Relaxed structures: Mg2Si

Biaxial strain was applied to Mg2Si in the (110) plane. Positive strain is tensile. The atoms and the rest of the lattice relaxed, so that the only stress is the imposed one.

Mg2Si (Fm-3m), relaxed in mBEEF (VASP):
{"group": "Fm-3m", "cell": {"a": 6.296}, "sites": [["Mg", "8c", 0.25, 0.25, 0.25], ["Si", "4a", 0, 0, 0]]}

Mg2Si (Fm-3m), relaxed in B3LYP (our DFT code):
{"group": "Fm-3m", "cell": {"a": 6.362}, "sites": [["Mg", "8c", 0.25, 0.25, 0.25], ["Si", "4a", 0, 0, 0]]}

Mg2Si (Fm-3m), -1.5% biaxial strain in the (110) plane, relaxed in HSE06 (our DFT code):
{"group": "Immm", "cell": {"a": 4.414, "b": 4.509, "c": 6.242}, "sites": [["Mg", "4j", 0, 0.5, 0.2491], ["Si", "2a", 0, 0, 0]]}

Mg2Si (Fm-3m), -1.5% biaxial strain in the (110) plane, relaxed in PBEsol (our DFT code):
{"group": "Immm", "cell": {"a": 4.406, "b": 4.502, "c": 6.231}, "sites": [["Mg", "4j", 0, 0.5, 0.2489], ["Si", "2a", 0, 0, 0]]}

Mg2Si (Fm-3m), -1.5% biaxial strain in the (110) plane, relaxed in r2SCAN (our DFT code):
{"group": "Immm", "cell": {"a": 4.414, "b": 4.508, "c": 6.243}, "sites": [["Mg", "4j", 0, 0.5, 0.2491], ["Si", "2a", 0, 0, 0]]}

Mg2Si (Fm-3m), -1.5% biaxial strain in the (110) plane, relaxed in PBEsol+D3(BJ) (VASP):
{"group": "Immm", "cell": {"a": 4.351, "b": 4.447, "c": 6.153}, "sites": [["Mg", "4j", 0, 0.5, 0.2486], ["Si", "2a", 0, 0, 0]]}

Mg2Si (Fm-3m), -1.5% biaxial strain in the (110) plane, relaxed in rSCAN (VASP):
{"group": "Immm", "cell": {"a": 4.403, "b": 4.496, "c": 6.226}, "sites": [["Mg", "4j", 0, 0.5, 0.2491], ["Si", "2a", 0, 0, 0]]}

Mg2Si (Fm-3m), -1.5% biaxial strain in the (110) plane, relaxed in mBEEF (VASP):
{"group": "Immm", "cell": {"a": 4.385, "b": 4.478, "c": 6.202}, "sites": [["Mg", "4j", 0, 0.5, 0.2491], ["Si", "2a", 0, 0, 0]]}

Mg2Si (Fm-3m), -1.5% biaxial strain in the (110) plane, relaxed in B3LYP (our DFT code):
{"group": "Immm", "cell": {"a": 4.431, "b": 4.526, "c": 6.267}, "sites": [["Mg", "4j", 0, 0.5, 0.2493], ["Si", "2a", 0, 0, 0]]}

Mg2Si (Fm-3m), +1.5% biaxial strain in the (110) plane, relaxed in HSE06 (our DFT code):
{"group": "Immm", "cell": {"a": 4.455, "b": 4.548, "c": 6.433}, "sites": [["Mg", "4j", 0, 0.5, 0.2493], ["Si", "2a", 0, 0, 0]]}

Mg2Si (Fm-3m), +1.5% biaxial strain in the (110) plane, relaxed in PBEsol (our DFT code):
{"group": "Immm", "cell": {"a": 4.445, "b": 4.54, "c": 6.421}, "sites": [["Mg", "4j", 0, 0.5, 0.2491], ["Si", "2a", 0, 0, 0]]}

Mg2Si (Fm-3m), +1.5% biaxial strain in the (110) plane, relaxed in r2SCAN (our DFT code):
{"group": "Immm", "cell": {"a": 4.456, "b": 4.549, "c": 6.433}, "sites": [["Mg", "4j", 0, 0.5, 0.2493], ["Si", "2a", 0, 0, 0]]}

Mg2Si (Fm-3m), +1.5% biaxial strain in the (110) plane, relaxed in PBEsol+D3(BJ) (VASP):
{"group": "Immm", "cell": {"a": 4.389, "b": 4.483, "c": 6.34}, "sites": [["Mg", "4j", 0, 0.5, 0.2489], ["Si", "2a", 0, 0, 0]]}

Mg2Si (Fm-3m), +1.5% biaxial strain in the (110) plane, relaxed in rSCAN (VASP):
{"group": "Immm", "cell": {"a": 4.445, "b": 4.537, "c": 6.416}, "sites": [["Mg", "4j", 0, 0.5, 0.2493], ["Si", "2a", 0, 0, 0]]}

Mg2Si (Fm-3m), +1.5% biaxial strain in the (110) plane, relaxed in mBEEF (VASP):
{"group": "Immm", "cell": {"a": 4.427, "b": 4.519, "c": 6.391}, "sites": [["Mg", "4j", 0, 0.5, 0.2493], ["Si", "2a", 0, 0, 0]]}

Mg2Si (Fm-3m), +1.5% biaxial strain in the (110) plane, relaxed in B3LYP (our DFT code):
{"group": "Immm", "cell": {"a": 4.474, "b": 4.566, "c": 6.458}, "sites": [["Mg", "4j", 0, 0.5, 0.2496], ["Si", "2a", 0, 0, 0]]}

Mg2Si (Fm-3m), +3% biaxial strain in the (110) plane, relaxed in HSE06 (our DFT code):
{"group": "Immm", "cell": {"a": 4.43, "b": 4.616, "c": 6.528}, "sites": [["Mg", "4j", 0, 0.5, 0.2488], ["Si", "2a", 0, 0, 0]]}

Mg2Si (Fm-3m), +3% biaxial strain in the (110) plane, relaxed in PBEsol+D3(BJ) (VASP):
{"group": "Immm", "cell": {"a": 4.36, "b": 4.549, "c": 6.434}, "sites": [["Mg", "4j", 0, 0.5, 0.2477], ["Si", "2a", 0, 0, 0]]}

Mg2Si (Fm-3m), +3% biaxial strain in the (110) plane, relaxed in rSCAN (VASP):
{"group": "Immm", "cell": {"a": 4.421, "b": 4.604, "c": 6.511}, "sites": [["Mg", "4j", 0, 0.5, 0.2489], ["Si", "2a", 0, 0, 0]]}

Mg2Si (Fm-3m), +3% biaxial strain in the (110) plane, relaxed in mBEEF (VASP):
{"group": "Immm", "cell": {"a": 4.404, "b": 4.586, "c": 6.485}, "sites": [["Mg", "4j", 0, 0.5, 0.2489], ["Si", "2a", 0, 0, 0]]}

Mg2Si (Fm-3m), +3% biaxial strain in the (110) plane, relaxed in B3LYP (our DFT code):
{"group": "Immm", "cell": {"a": 4.45, "b": 4.634, "c": 6.553}, "sites": [["Mg", "4j", 0, 0.5, 0.2495], ["Si", "2a", 0, 0, 0]]}

Mg2Si (Fm-3m), +3% biaxial strain in the (110) plane, other dimensions held, relaxed in HSE06 (our DFT code):
{"group": "Immm", "cell": {"a": 4.481, "b": 4.616, "c": 6.528}, "sites": [["Mg", "4j", 0, 0.5, 0.2493], ["Si", "2a", 0, 0, 0]]}

Mg2Si (Fm-3m), +3% biaxial strain in the (110) plane, other dimensions held, relaxed in PBEsol+D3(BJ) (VASP):
{"group": "Immm", "cell": {"a": 4.417, "b": 4.549, "c": 6.434}, "sites": [["Mg", "4j", 0, 0.5, 0.2487], ["Si", "2a", 0, 0, 0]]}

Mg2Si (Fm-3m), +3% biaxial strain in the (110) plane, other dimensions held, relaxed in rSCAN (VASP):
{"group": "Immm", "cell": {"a": 4.47, "b": 4.604, "c": 6.511}, "sites": [["Mg", "4j", 0, 0.5, 0.2494], ["Si", "2a", 0, 0, 0]]}

Mg2Si (Fm-3m), +3% biaxial strain in the (110) plane, other dimensions held, relaxed in mBEEF (VASP):
{"group": "Immm", "cell": {"a": 4.452, "b": 4.586, "c": 6.485}, "sites": [["Mg", "4j", 0, 0.5, 0.2494], ["Si", "2a", 0, 0, 0]]}

Mg2Si (Fm-3m), +3% biaxial strain in the (110) plane, other dimensions held, relaxed in B3LYP (our DFT code):
{"group": "Immm", "cell": {"a": 4.499, "b": 4.634, "c": 6.553}, "sites": [["Mg", "4j", 0, 0.5, 0.2498], ["Si", "2a", 0, 0, 0]]}
